Relaxed structures: TaVSi2As2

In TaVSi2As2, every As atom was replaced by P or Sb. Each began in the structure of TaVSi2As2, and the atoms and the lattice relaxed within its symmetry.

TaVSi2As2 (P4mm), relaxed in AM05 (VASP):
{"group": "P4mm", "cell": {"a": 3.416, "c": 7.631}, "sites": [["As", "1a", 0, 0, 0.3681], ["As", "1b", 0.5, 0.5, 0.1442], ["Si", "2c", 0, 0.5, 0.7368], ["Ta", "1a", 0, 0, 0.0003], ["V", "1b", 0.5, 0.5, 0.493]]}

TaVSi2As2 (P4mm), relaxed in vdW-DF3-opt1 (Quantum ESPRESSO):
{"group": "P4mm", "cell": {"a": 3.445, "c": 7.673}, "sites": [["As", "1a", 0, 0, 0.3694], ["As", "1b", 0.5, 0.5, 0.1421], ["Si", "2c", 0, 0.5, 0.7371], ["Ta", "1a", 0, 0, 0], ["V", "1b", 0.5, 0.5, 0.4935]]}

TaVSi2P2 (P4mm), relaxed in AM05 (VASP):
{"group": "P4mm", "cell": {"a": 3.334, "c": 7.452}, "sites": [["P", "1a", 0, 0, 0.3605], ["P", "1b", 0.5, 0.5, 0.1519], ["Si", "2c", 0, 0.5, 0.7362], ["Ta", "1a", 0, 0, 0.0115], ["V", "1b", 0.5, 0.5, 0.483]]}

TaVSi2P2 (P4mm), relaxed in vdW-DF3-opt1 (Quantum ESPRESSO):
{"group": "P4mm", "cell": {"a": 3.364, "c": 7.49}, "sites": [["P", "1a", 0, 0, 0.3619], ["P", "1b", 0.5, 0.5, 0.1498], ["Si", "2c", 0, 0.5, 0.7365], ["Ta", "1a", 0, 0, 0.0115], ["V", "1b", 0.5, 0.5, 0.483]]}

TaVSi2Sb2 (P4mm), relaxed in PBEsol (our DFT code):
{"group": "P4mm", "cell": {"a": 3.577, "c": 7.949}, "sites": [["Sb", "1a", 0, 0, 0.376], ["Sb", "1b", 0.5, 0.5, 0.1374], ["Si", "2c", 0, 0.5, 0.7375], ["Ta", "1a", 0, 0, 0.9832], ["V", "1b", 0.5, 0.5, 0.5076]]}

TaVSi2Sb2 (P4mm), relaxed in AM05 (VASP):
{"group": "P4mm", "cell": {"a": 3.568, "c": 7.938}, "sites": [["Sb", "1a", 0, 0, 0.376], ["Sb", "1b", 0.5, 0.5, 0.1377], ["Si", "2c", 0, 0.5, 0.7375], ["Ta", "1a", 0, 0, 0.9831], ["V", "1b", 0.5, 0.5, 0.5074]]}

TaVSi2Sb2 (P4mm), relaxed in vdW-DF3-opt1 (Quantum ESPRESSO):
{"group": "P4mm", "cell": {"a": 3.596, "c": 7.985}, "sites": [["Sb", "1a", 0, 0, 0.3765], ["Sb", "1b", 0.5, 0.5, 0.1361], ["Si", "2c", 0, 0.5, 0.7378], ["Ta", "1a", 0, 0, 0.9829], ["V", "1b", 0.5, 0.5, 0.508]]}

TaVSi2Sb2 (P4mm), relaxed in HSE06 (our DFT code):
{"group": "P4mm", "cell": {"a": 3.587, "c": 7.923}, "sites": [["Sb", "1a", 0, 0, 0.3762], ["Sb", "1b", 0.5, 0.5, 0.138], ["Si", "2c", 0, 0.5, 0.7371], ["Ta", "1a", 0, 0, 0.9839], ["V", "1b", 0.5, 0.5, 0.5069]]}

TaVSi2P2 (P4mm), held on the lattice of TaVSi2As2, relaxed in r2SCAN (our DFT code):
{"group": "P4mm", "cell": {"a": 3.446, "c": 7.671}, "sites": [["P", "1a", 0, 0, 0.3613], ["P", "1b", 0.5, 0.5, 0.1471], ["Si", "2c", 0, 0.5, 0.7378], ["Ta", "1a", 0, 0, 0.0116], ["V", "1b", 0.5, 0.5, 0.4836]]}

TaVSi2P2 (P4mm), held on the lattice of TaVSi2As2, relaxed in PBEsol (our DFT code):
{"group": "P4mm", "cell": {"a": 3.423, "c": 7.637}, "sites": [["P", "1a", 0, 0, 0.3604], ["P", "1b", 0.5, 0.5, 0.1492], ["Si", "2c", 0, 0.5, 0.7373], ["Ta", "1a", 0, 0, 0.0119], ["V", "1b", 0.5, 0.5, 0.4831]]}

TaVSi2P2 (P4mm), held on the lattice of TaVSi2As2, relaxed in AM05 (VASP):
{"group": "P4mm", "cell": {"a": 3.416, "c": 7.629}, "sites": [["P", "1a", 0, 0, 0.36], ["P", "1b", 0.5, 0.5, 0.1498], ["Si", "2c", 0, 0.5, 0.7372], ["Ta", "1a", 0, 0, 0.0119], ["V", "1b", 0.5, 0.5, 0.483]]}

TaVSi2P2 (P4mm), held on the lattice of TaVSi2As2, relaxed in vdW-DF3-opt1 (Quantum ESPRESSO):
{"group": "P4mm", "cell": {"a": 3.445, "c": 7.673}, "sites": [["P", "1a", 0, 0, 0.3615], ["P", "1b", 0.5, 0.5, 0.1475], ["Si", "2c", 0, 0.5, 0.7376], ["Ta", "1a", 0, 0, 0.0118], ["V", "1b", 0.5, 0.5, 0.4832]]}

TaVSi2P2 (P4mm), held on the lattice of TaVSi2As2, relaxed in HSE06 (our DFT code):
{"group": "P4mm", "cell": {"a": 3.437, "c": 7.6}, "sites": [["P", "1a", 0, 0, 0.362], ["P", "1b", 0.5, 0.5, 0.149], ["Si", "2c", 0, 0.5, 0.7366], ["Ta", "1a", 0, 0, 0.012], ["V", "1b", 0.5, 0.5, 0.4831]]}
